Tl2InSbS4 (P-42c)

This crystal was derived from Tl3SbS4 (I-43m; itself made from Tl3NbSe4 by substitution) by replacing 33.3% of the Tl by In in an ordered pattern, then rearranging the In and Tl atoms into a pattern of space group P-42c.

How was it computed?
VASP relaxed the cell in PBE, with PBE PAW potentials (S, In_d, Sb, Tl_d), a 450 eV cutoff, Gaussian smearing of 0.02 eV. That geometry also served for the hybrid PBE0 (VASP).

Computing times, on virtual CPUs of a shared server
Method | k-points | One run
PBE (VASP) | 3×3×3 | 4.6 min on 1 CPU
r2SCAN (VASP) | 3×3×3 | 6 min on 2 CPUs
PBE0 (VASP) | 2×2×2 | 6.2 min on 8 CPUs
One run is the wall time to compute the 16-atom cell from scratch, at fixed geometry with those k-points, plus any analysis of its bands, orbitals and charges, which differs between methods.

A machine-learned potential finds that this structure, once disturbed, distorts and gains at least 11 meV per atom. The PBE0 k-mesh misses a band edge, which was reached by a step of 0.22 eV along the PBE bands. Spin-orbit coupling is left out of the properties listed below, though the crystal holds Tl. The formation energy's elemental references include the S8 molecule.

What does the calculation predict?
Method | Band gap (eV) | Formation energy (eV/atom) | Volume per atom (Å³) | Harmonic-mean hole mass (m_e)
PBE | 1.04 | −0.232 | 30.22 | 0.63
PBE0 | 2.40 | n/a | n/a | n/a

In PBE the gap is indirect; the valence edge is mainly S p and In s; the conduction edge is mainly S p and Sb s. Local-orbital LDA in the program CP2K disagrees on the volume per atom, giving 25.85 Å³. The machine-learned potential PET-OMAD-S disagrees on the volume per atom, giving 26.87 Å³.

What is known of its stability?
At 0 K, local-orbital LDA in the program CP2K finds it unstable, with imaginary vibration at the zone centre (down to 54i cm⁻¹).

Where are the atoms?
The crystal is tetragonal (P-42c). Its primitive cell in fractional coordinates:
a, b, c = 7.837, 7.871, 7.837 Å; α, β, γ = 90°, 90°, 90°
S 0.3239 0.6726 0.676
S 0.8206 0.1726 0.1727
S 0.1748 0.1726 0.825
S 0.6715 0.6726 0.3217
S 0.1748 0.825 0.1727
S 0.6715 0.325 0.676
S 0.8206 0.825 0.825
S 0.3239 0.325 0.3217
Sb 0.9977 0.9988 0.9988
Sb 0.4977 0.4988 0.4988
In 0.4977 0.9988 0.9988
In 0.4977 0.4988 0.9988
Tl 0.9977 0.4988 0.4988
Tl 0.9977 0.9988 0.4988
Tl 0.9977 0.4988 0.9988
Tl 0.4977 0.9988 0.4988